Computed properties of NaMoIn2F6 (Fm-3m)

This crystal was derived from NaMoTl2F6 (Fm-3m) by replacing Tl by In.

Structure relaxed by HSE06 in our DFT code. Also run on that structure: G0W0@HSE06 (VASP). Relaxed separately: r2SCAN (our DFT code).

Computing times, on virtual CPUs of a shared Intel Xeon server
Method | k-points | One run
HSE06 (our DFT code) | 5×5×5 | 1.7 min on 4 CPUs
r2SCAN (our DFT code) | 5×5×5 | 58 s on 1 CPU
r2SCAN+rVV10 (our DFT code) | 5×5×5 | 44 s on 1 CPU
MVS (VASP) | 5×5×5 | not given
HISS (our DFT code) | 3×3×3 | 2 min on 1 CPU
G0W0@HSE06 (VASP) | 2×2×2 | not given
evGW0@r2SCAN (VASP) | 2×2×2 | not given
PBEsol+DMFT (w2dynamics) | 10×10×10 | not given
One run is the wall time to compute the 10-atom cell from scratch, at fixed geometry with those k-points, plus any analysis of its bands, orbitals and charges, which differs between methods. Semilocal runs correct the energies, forces and stresses of HISS (our DFT code) for a coarse k-mesh, and a single run's time leaves them out. DMFT's k-points and times are for primitive cells, which can have fewer atoms, and one run covers its bands and all the iterations of its loop.

A machine-learned potential finds that this structure, once disturbed, distorts and gains at least 7 meV per atom. The G0W0@HSE06 gap is rough, as its basis and k-mesh aren't fully converged. Bulk NaMoIn2F6 was computed with parallel spins. At its relaxed geometry under PBEsol, the lower of two antiparallel starts ends within 15 meV per magnetic atom, so the true order is left open.

The crystal is cubic, Fm-3m (No. 225), with a = 8.698 Å. Its sites are F 24e (0, 0, 0.264); Na 4a (0, 0, 0); Mo 4b (0, 0, 1/2); In 8c (1/4, 1/4, 1/4).

Property | HSE06 | G0W0@HSE06 | r2SCAN
Band gap (eV) | 2.59 | 3.69 | 1.58
Formation energy (eV/atom) | −2.264 | n/a | −2.358
Spin moment per atom (μB) | 0.30 | n/a | 0.30
Volume per atom (Å³) | 16.45 | n/a | 15.89
Harmonic-mean electron mass (m_e) | n/a | n/a | 0.446
Highest TO phonon at Γ (cm⁻¹) | 525 | n/a | 530

The self-consistent evGW0@r2SCAN in the program VASP gives a band gap of 3.42 eV. Local-orbital LDA in the program CP2K disagrees on the band gap, giving 0.41 eV. All-electron PBEsol in the program FLEUR disagrees on the band gap, giving 0.55 eV. Dynamical mean-field theory (PBEsol+DMFT in w2dynamics; U = 3.7 eV and J = 0.53 eV on Mo d; a static U of 12 eV on F p) describes the paramagnet at 600 K. Such results depend on U and J, and a gap is typically 0.6 eV off. The paramagnet is an insulator, whose states are 88% Mo d just below the gap and 74% just above. It has a gap of about 2.9 eV and unscreened d moments of up to 2.9 μB.

At 0 K, HSE06 finds it unstable, with imaginary vibration at the zone centre (down to 38i cm⁻¹).